Relaxed structures: CoAg

Films of CoAg with (11-20) faces were cut to different thicknesses. Each has the bulk's composition, and bare surfaces. Indices refer to the conventional cell of the ordered crystal (R-3m). On the cubic axes of the simpler crystal in which Co and Ag aren't told apart, (11-20) is of the type {110}. The in-plane lattice was held at the bulk's, and all atoms relaxed.

The (11-20) surface of CoAg (R-3m), 5.4 Å film, spin-polarized, relaxed in PBE:
8
Lattice="4.8299 0.0013 0 -1.5286 4.4491 0 0 0 17.0729" pbc="T T F"
Ag 2.415 0.001 6.373
Co -0.764 2.225 6.958
Co 0 0 7.834
Ag 1.651 2.225 7.784
Co -0.764 2.225 9.239
Ag 2.415 0.001 9.289
Co 0 0 10.115
Ag 1.651 2.225 10.7

The (11-20) surface of CoAg (R-3m), 6.8 Å film, spin-polarized, relaxed in PBE:
10
Lattice="4.8299 0.0013 0 -1.5286 4.4491 0 0 0 18.4306" pbc="T T F"
Ag 2.415 0.001 6.343
Co -0.764 2.225 6.945
Ag 1.651 2.225 7.743
Co 0 0 7.966
Ag 2.415 0.001 9.215
Co -0.764 2.225 9.215
Co 0 0 10.464
Ag 1.651 2.225 10.687
Co -0.764 2.225 11.485
Ag 2.415 0.001 12.088

The (11-20) surface of CoAg (R-3m), 8.1 Å film, spin-polarized, relaxed in PBE:
12
Lattice="4.8299 0.0013 0 -1.5286 4.4491 0 0 0 19.7882" pbc="T T F"
Ag 2.415 0.001 6.332
Co -0.764 2.225 7.039
Ag 1.651 2.225 7.737
Co 0 0 7.957
Ag 2.415 0.001 9.173
Co -0.764 2.225 9.331
Co 0 0 10.457
Ag 1.651 2.225 10.615
Co -0.764 2.225 11.831
Ag 2.415 0.001 12.052
Co 0 0 12.749
Ag 1.651 2.225 13.456

The (11-20) surface of CoAg (R-3m), 9.5 Å film, spin-polarized, relaxed in PBE:
14
Lattice="4.8299 0.0013 0 -1.5286 4.4491 0 0 0 21.1459" pbc="T T F"
Ag 2.415 0.001 6.321
Co -0.764 2.225 7.027
Ag 1.651 2.225 7.718
Co 0 0 8.006
Ag 2.415 0.001 9.163
Co -0.764 2.225 9.314
Co 0 0 10.573
Ag 1.651 2.225 10.573
Co -0.764 2.225 11.832
Ag 2.415 0.001 11.982
Co 0 0 13.14
Ag 1.651 2.225 13.428
Co -0.764 2.225 14.118
Ag 2.415 0.001 14.824
